Relaxed structures: Ga2PSb

One point defect at a time was put into Ga2PSb: Sb-on-P antisite; Sb interstitial. The perfect cell has 28 atoms. Its lattice was held, and the atoms relaxed.

A neutral Sb-on-P antisite in Ga2PSb (R3m), 28-atom cell, relaxed in PBE (VASP):
{"group": "R3", "cell": {"a": 10.97, "c": 20.388}, "sites": [["Ga", "3a", 0, 0, 0.4249], ["Ga", "3a", 0, 0, 0.9209], ["Ga", "9b", 0.0468, 0.8106, 0.1053], ["Ga", "9b", 0.0522, 0.7946, 0.5902], ["Ga", "9b", 0.1393, 0.4274, 0.9216], ["Ga", "9b", 0.1449, 0.4287, 0.4357], ["P", "9b", 0.043, 0.8102, 0.2215], ["P", "9b", 0.1451, 0.4333, 0.5523], ["Sb", "3a", 0, 0, 0.0532], ["Sb", "3a", 0, 0, 0.5529], ["Sb", "9b", 0.0498, 0.808, 0.7208], ["Sb", "9b", 0.1395, 0.4229, 0.052]]}

A neutral Sb interstitial in Ga2PSb (R3m), 28-atom cell, relaxed in PBE (VASP):
29
Lattice="-2.073 5.9844 -6.7959 6.2191 -1.1969 -6.7959 -4.1461 -4.7875 -6.7959" pbc="T T T"
Sb -0.596 0.453 -18.09
P 0.426 -1.287 -16.64
Sb -2.044 -1.192 -14.579
Sb 0.002 2.463 -14.56
Sb 2.106 -1.138 -14.548
Ga -2.064 1.211 -13.6
Ga 2.064 1.267 -13.554
Ga 0.042 -2.347 -13.481
P 2.035 1.198 -11.195
P -2 1.274 -11.227
P -0.091 -2.249 -11.128
Ga -3.64 -0.311 -10.581
Ga -0.018 0.076 -10.496
Ga -1.967 -3.716 -10.437
Ga 2.022 -3.111 -10.375
Ga 4.188 0.209 -10.438
Ga 1.685 3.474 -10.425
Ga -2.236 3.632 -10.421
Sb -2.036 -3.53 -7.787
Sb -0.015 0.019 -7.82
Sb 4.094 0.074 -7.791
Sb -2.025 3.542 -7.755
Ga -2.034 -1.165 -6.687
Ga 2.032 -1.159 -6.726
Ga 0.083 2.365 -6.74
P 1.868 -1.245 -4.362
P 0.21 2.196 -4.393
P -2.094 -1.012 -4.321
Ga 0.004 0.012 -0.206
